Relaxed structures: SiGe5N8

One point defect at a time was put into SiGe5N8: N vacancy (site 1 of 8); Ge vacancy (site 1 of 5). The perfect cell has 28 atoms. Its lattice was held, and the atoms relaxed.

A neutral N vacancy (site 1 of 8) in SiGe5N8 (Pm), 28-atom cell, spin-polarized, relaxed in r2SCAN (VASP):
27
Lattice="0 6.1037 0 3.9675 0 6.9074 7.9806 0 -0.0011" pbc="T T T"
N 2.526 5.341 0.132
N 2.391 2.289 0.239
Ge 2.583 0.739 1.199
Ge 2.583 3.839 1.199
Ge 5.692 0.79 1.547
Ge 5.692 3.787 1.547
N 6.574 5.341 1.942
N 6.622 2.289 2.054
N 9.113 0.732 2.303
N 4.028 0.767 2.318
N 4.028 3.811 2.318
N 9.113 3.846 2.303
Ge 8.204 5.341 2.773
Ge 8.31 2.289 2.885
Ge 3.773 0.784 4.144
Ge 3.773 3.794 4.144
N 7.898 5.341 4.59
N 2.888 2.289 4.707
N 2.948 5.341 4.691
N 5.528 0.774 4.879
N 5.528 3.804 4.879
Si 6.322 5.341 5.317
Si 6.223 2.289 5.446
Ge 9.083 2.289 5.523
Ge 9.381 5.341 5.7
N 9.283 0.796 6.642
N 9.283 3.782 6.642

A neutral N vacancy (site 1 of 8) in SiGe5N8 (Pm), 28-atom cell, spin-polarized, relaxed in PBEsol (GPAW):
27
Lattice="0 6.1344 0 3.9905 0 6.9434 8.0231 0 0.001" pbc="T T T"
N 2.463 2.3 0.134
N 2.467 5.368 0.123
Ge 2.567 0.76 1.178
Ge 2.567 3.841 1.178
Ge 5.721 0.785 1.584
Ge 5.721 3.816 1.584
N 6.616 5.368 2.001
N 6.649 2.3 2.056
N 4.024 0.77 2.305
N 4.024 3.831 2.305
N 9.173 0.775 2.38
N 9.173 3.826 2.38
Ge 8.274 5.368 2.809
Ge 8.279 2.3 3.013
Ge 3.781 0.772 4.133
Ge 3.781 3.829 4.133
N 7.942 5.368 4.633
N 2.951 5.368 4.715
N 5.55 0.761 4.848
N 2.986 2.3 4.777
N 5.55 3.839 4.848
Si 6.344 5.368 5.323
Si 6.226 2.3 5.363
Ge 9.285 2.3 5.608
Ge 9.429 5.368 5.746
N 9.351 0.79 6.708
N 9.351 3.811 6.708

A neutral Ge vacancy (site 1 of 5) in SiGe5N8 (Pm), 28-atom cell, spin-polarized, relaxed in r2SCAN (VASP):
27
Lattice="0 6.1037 0 3.9675 0 6.9074 7.9806 0 -0.0011" pbc="T T T"
N 2.474 5.341 0.127
N 2.326 2.289 0.195
Ge 2.524 0.754 1.192
Ge 2.524 3.824 1.192
Ge 5.706 0.784 1.56
Ge 5.706 3.794 1.56
N 6.743 2.289 1.854
N 6.607 5.341 1.955
N 4.024 0.772 2.28
N 4.024 3.806 2.28
N 9.264 0.712 2.553
N 9.264 3.866 2.553
Ge 8.203 5.341 2.835
Ge 3.747 0.771 4.092
Ge 3.747 3.806 4.092
N 7.763 2.289 4.626
N 2.851 5.341 4.575
N 7.847 5.341 4.639
N 2.945 2.289 4.704
N 5.454 0.753 4.863
N 5.454 3.825 4.863
Si 6.257 5.341 5.317
Si 6.185 2.289 5.366
Ge 9.329 2.289 5.603
Ge 9.349 5.341 5.686
N 9.361 0.779 6.653
N 9.361 3.799 6.653

A neutral Ge vacancy (site 1 of 5) in SiGe5N8 (Pm), 28-atom cell, spin-polarized, relaxed in PBEsol (GPAW):
27
Lattice="0 6.1344 0 3.9905 0 6.9434 8.0231 0 0.001" pbc="T T T"
N 2.383 2.3 0.121
N 2.486 5.368 0.089
Ge 2.514 0.756 1.163
Ge 2.514 3.844 1.163
Ge 5.784 0.815 1.614
Ge 5.784 3.786 1.614
N 6.636 5.368 2.021
N 6.693 2.3 2.186
N 4.033 0.763 2.26
N 4.033 3.837 2.26
N 9.278 0.762 2.519
N 9.278 3.839 2.519
Ge 8.289 5.368 2.837
Ge 3.746 0.767 4.088
Ge 3.746 3.834 4.088
N 2.844 5.368 4.59
N 2.957 2.3 4.702
N 7.844 2.3 4.717
N 7.905 5.368 4.659
N 5.466 0.75 4.851
N 5.466 3.851 4.851
Si 6.214 2.3 5.309
Si 6.283 5.368 5.302
Ge 9.422 2.3 5.674
Ge 9.397 5.368 5.748
N 9.46 0.783 6.72
N 9.46 3.818 6.72
